Relaxed structures: LiPb2O6I

Biaxial strain was applied to LiPb2O6I in the (111) plane. Positive strain is tensile. Indices refer to the conventional cell of the ordered crystal (Fm-3m). The atoms and the rest of the lattice relaxed, so that the only stress is the imposed one.

LiPb2O6I (Fm-3m), -3% biaxial strain in the (111) plane, relaxed in PBE (VASP):
{"group": "R-3m", "cell": {"a": 5.542, "c": 14.301}, "sites": [["I", "3a", 0, 0, 0], ["Li", "3b", 0, 0, 0.5], ["O", "18h", 0.0111, 0.5056, 0.7432], ["Pb", "6c", 0, 0, 0.2514]]}

LiPb2O6I (Fm-3m), -1.5% biaxial strain in the (111) plane, relaxed in PBE (VASP):
{"group": "R-3m", "cell": {"a": 5.628, "c": 14.153}, "sites": [["I", "3a", 0, 0, 0], ["Li", "3b", 0, 0, 0.5], ["O", "18h", 0.0149, 0.5074, 0.744], ["Pb", "6c", 0, 0, 0.2516]]}

LiPb2O6I (Fm-3m), +1.5% biaxial strain in the (111) plane, relaxed in PBE (VASP):
{"group": "R-3m", "cell": {"a": 5.8, "c": 13.851}, "sites": [["I", "3a", 0, 0, 0], ["Li", "3b", 0, 0, 0.5], ["O", "18h", 0.0244, 0.5122, 0.7467], ["Pb", "6c", 0, 0, 0.2467]]}

LiPb2O6I (Fm-3m), +3% biaxial strain in the (111) plane, relaxed in PBE (VASP):
{"group": "R-3m", "cell": {"a": 5.885, "c": 13.74}, "sites": [["I", "3a", 0, 0, 0], ["Li", "3b", 0, 0, 0.5], ["O", "18h", 0.0296, 0.5148, 0.7481], ["Pb", "6c", 0, 0, 0.2432]]}

LiPb2O6I (Fm-3m), +3% biaxial strain in the (111) plane, other dimensions held, relaxed in PBE (VASP):
{"group": "R-3m", "cell": {"a": 5.885, "c": 13.996}, "sites": [["I", "3a", 0, 0, 0], ["Li", "3b", 0, 0, 0.5], ["O", "18h", 0.0298, 0.5149, 0.7472], ["Pb", "6c", 0, 0, 0.2409]]}
